Tetragonal CuFe2CoNi from first principles

This crystal was built from MnFe2CoNi (P4mm; itself made from Fe3Ni2 by substitution) by replacing Mn by Cu.

We optimised the atoms and lattice with plane-wave PBEsol, keeping the symmetry. We then ran the hybrid HSE06 and r2SCAN on the result. For comparison we relaxed it with the machine-learned potential PET-OMat-S.

Computing times, on virtual CPUs of a shared Intel Xeon server
Method | k-points | One run
PBEsol | 14×14×2 | 3.1 min on 2 CPUs
r2SCAN | 14×14×2 | 97 s on 4 CPUs
HSE06 | 13×13×2 | 2.2 min on 16 CPUs
HISS | 13×13×2 | 2 min on 16 CPUs
PET-OMat-S | n/a | under 1 s on 1 CPU
One run is the wall time to compute the 10-atom cell from scratch, at fixed geometry with those k-points, plus any analysis of its bands, orbitals and charges, which differs between methods.

HSE06 tends to make a metal's bands too wide and its moments too large, so a GGA is often nearer to measurement. The density of states is a broadened average over interpolated bands, and can be 20% or more from the value at the Fermi level itself. Bulk CuFe2CoNi was computed with parallel spins. At its relaxed geometry under PBEsol, the lower of two antiparallel starts ends within 15 meV per magnetic atom, so the true order is left open.

The crystal is tetragonal, P4mm (No. 99), with a = 2.485 Å, c = 17.596 Å. Its sites are Cu 1a (0, 0, 0.8961), 1b (1/2, 1/2, 0.9992); Fe 1a (0, 0, 0.1037), 1a (0, 0, 0.3027), 1a (0, 0, 0.5007), 1a (0, 0, 0.6979); Co 1b (1/2, 1/2, 0.4028), 1b (1/2, 1/2, 0.5985); Ni 1b (1/2, 1/2, 0.2027), 1b (1/2, 1/2, 0.7957).

Formation energy (eV/atom): PBEsol gives 0.029, PET-OMat-S gives 0.017
Spin moment per atom (μB): PBEsol gives 1.38, HSE06 gives 1.69, r2SCAN gives 1.57
Volume per atom (Å³): PBEsol gives 10.86, PET-OMat-S gives 11.36
Bulk modulus (GPa): PET-OMat-S gives 148
Density of states at E_F (states/eV per atom): PBEsol gives 0.95, HSE06 gives 0.43, r2SCAN gives 0.69

It has no band gap in PBEsol, and the states at the Fermi level are mainly Fe d and Co d. It has none in HSE06 or HISS either.

At 0 K, PET-OMat-S finds no imaginary vibration at the zone centre. In PBEsol it is unstable against its elements.